ZrSnP2I2 (Pm)

This crystal was derived from HfSnP2Br2 (Pm; itself made from SnS2 by substitution) by replacing Br by I, then replacing Hf by Zr.

Structure relaxed by PBE+D3(BJ) in the program VASP. Also run on that structure: r2SCAN (GPAW).

Computing times, on virtual CPUs of a shared server
Method | k-points | One run
PBE+D3(BJ) (VASP) | 6×10×5 | not given
r2SCAN (GPAW) | 6×10×5 | 8.7 min on 8 CPUs
One run is the wall time to compute the 6-atom cell from scratch, at fixed geometry with those k-points, plus any analysis of its bands, orbitals and charges, which differs between methods.

A machine-learned potential finds that this structure, once disturbed, distorts and gains at least 20 meV per atom. The density of states is a broadened average over interpolated bands, and can be 20% or more from the value at the Fermi level itself. The orbitals' densities at the program's own Fermi level add up to more than the PBE+D3(BJ) density of states. Two such values in three are over 10% too low, and some by half. The formation energy's elemental references include the I2 molecule and orthorhombic P.

Property | PBE+D3(BJ) | r2SCAN
Formation energy (eV/atom) | −0.493 | n/a
Volume per atom (Å³) | 27.52 | n/a
Density of states at E_F (states/eV per atom) | 0.33 | 0.25

It has no band gap in PBE+D3(BJ), and the states at the Fermi level are mainly I p and P p. Local-orbital rev-vdW-DF2 in the program CP2K disagrees on the volume per atom, giving 29.99 Å³.

The crystal is monoclinic (Pm). Its primitive cell in extended XYZ format, in Å:
6
Lattice="0 -0.1166 6.0394 3.888 0 0 0 7.0321 0.0241" pbc="T T T"
P 1.944 1.142 4.35
P 0 2.145 1.728
I 0 4.694 4.477
I 1.944 6.013 1.571
Sn 1.944 2.957 0.269
Zr 0 0.28 5.783